Computed properties of YScIn2N4 (Cm)

The starting structure is that of ScN (Fm-3m), with 1/2 of the Sc replaced by In and 1/4 of the Sc replaced by Y in one ordered arrangement.

PBEsol: plane-wave DFT (Quantum ESPRESSO), gave the structure
SevenNet-0: machine-learned potential, relaxed for itself
r2SCAN: meta-GGA DFT (VASP), at the PBEsol geometry

Computing times, on virtual CPUs of a shared server
Method | k-points | One run
PBEsol (Quantum ESPRESSO) | 8×8×5 | 2.6 min on 8 CPUs
r2SCAN (VASP) | 8×8×5 | not given
SevenNet-0 | n/a | under 1 s on 1 CPU
One run is the wall time to compute the 8-atom cell from scratch, at fixed geometry with those k-points, plus any analysis of its bands, orbitals and charges, which differs between methods.

The crystal is monoclinic (Cm). Its primitive cell in POSCAR format:
YScIn2N4
1.0
5.4614 -1.6538 0.0446
5.4614 1.6538 0.0446
-0.9471 0 5.5877
N Sc Y In
4 1 1 2
Direct
0.1184 0.1184 0.3821
0.6233 0.6233 0.8628
0.3785 0.3785 0.1304
0.8808 0.8808 0.623
0.5017 0.5017 0.5098
0.7484 0.7484 0.2457
0.9978 0.9978 0.0012
0.2509 0.2509 0.7451

Y has 6 N at 2.34 to 2.39 Å; Sc has 6 N at 2.22 to 2.35 Å; In has 6 N at 2.30 to 2.40 Å.

Band gap (eV): PBEsol gives 1.22, r2SCAN gives 1.72
Formation energy (eV/atom): PBEsol gives −0.895, SevenNet-0 gives −0.801
Volume per atom (Å³): PBEsol gives 12.63, SevenNet-0 gives 13.13
Bulk modulus (GPa): SevenNet-0 gives 157

In PBEsol the gap is indirect; the valence edge is mainly N p; the conduction edge is mainly N s and In s.

At 0 K, SevenNet-0 finds no imaginary vibration in a supercell of 64 atoms.